Relaxed structures: GaAl5N6

The amount of C in GaAl5N6 was varied, by putting it in place of one N atom (site 2 of 3) in cells of 36 and 12 atoms. In each cell the atoms and the lattice relaxed.

GaAl5N6 (P31m), relaxed in r2SCAN+D4 (VASP):
{"group": "P31m", "cell": {"a": 5.386, "c": 5.003}, "sites": [["Al", "2b", "1/3", "2/3", 0.0001], ["Al", "3c", 0, 0.6644, 0.5006], ["Ga", "1a", 0, 0, 0.9993], ["N", "1a", 0, 0, 0.6077], ["N", "2b", "1/3", "2/3", 0.6217], ["N", "3c", 0, 0.6576, 0.1226]]}

C substituting for N (site 2 of 3) in GaAl5N6 (P31m), 16.7% C, spin-polarized, relaxed in r2SCAN+D4 (VASP):
12
Lattice="0 0 -4.9717 4.7524 -2.7438 0 -4.7524 -2.7438 0" pbc="T T T"
Al -1.584 -2.744 -4.87
N 3.127 -3.665 -4.379
N 0.015 -3.619 -4.379
N 1.611 -0.947 -4.379
Al 0.057 -3.679 -2.46
Al 3.158 -3.598 -2.46
Al 1.537 -0.954 -2.46
C -1.584 -2.744 -1.972
N 0 0 -1.958
N 1.584 -2.744 -1.888
Al 1.584 -2.744 -0.007
Ga 0 0 -0.013
